Hexagonal MnIn2TiO6 from first principles

This crystal was modelled from CoIn2TiO6 (P-6m2; itself made from InFeO3 by substitution) by replacing Co by Mn.

LDA: plane-wave DFT (VASP), gave the structure
PET-OMat-S: machine-learned potential, relaxed for itself

Computing times, on virtual CPUs of a shared server
Method | k-points | One run
LDA (VASP) | 10×10×3 | 4.8 min on 2 CPUs
PET-OMat-S | n/a | under 1 s on 1 CPU
One run is the wall time to compute the 10-atom cell from scratch, at fixed geometry with those k-points, plus any analysis of its bands, orbitals and charges, which differs between methods.

The density of states is a broadened average over interpolated bands, and can be 20% or more from the value at the Fermi level itself. LDA often misses the gap of magnetic compounds like this one. The formation energy's elemental references include antiferromagnetic fcc Mn. The spins were started parallel, and another order may lie lower.

Property | Method and value
Formation energy (eV/atom) | LDA gives −2.246
Spin moment per atom (μB) | LDA gives 0.35
Volume per atom (Å³) | LDA gives 11.36, PET-OMat-S gives 12.63
Bulk modulus (GPa) | PET-OMat-S gives 107
Density of states at E_F (states/eV per atom) | LDA gives 0.34

It has no band gap in LDA, and the states at the Fermi level are mainly Ti d and Mn d.

At 0 K, PET-OMat-S finds no imaginary vibration in a supercell of 40 atoms.

Hexagonal, P-6m2 (No. 187), with a = 3.317 Å, c = 11.920 Å
O 1f (2/3, 1/3, 1/2), 1e (2/3, 1/3, 0), 2h (1/3, 2/3, 0.1604), 2g (0, 0, 0.3345)
Ti 1b (0, 0, 1/2)
Mn 1c (1/3, 2/3, 0)
In 2i (2/3, 1/3, 0.2422)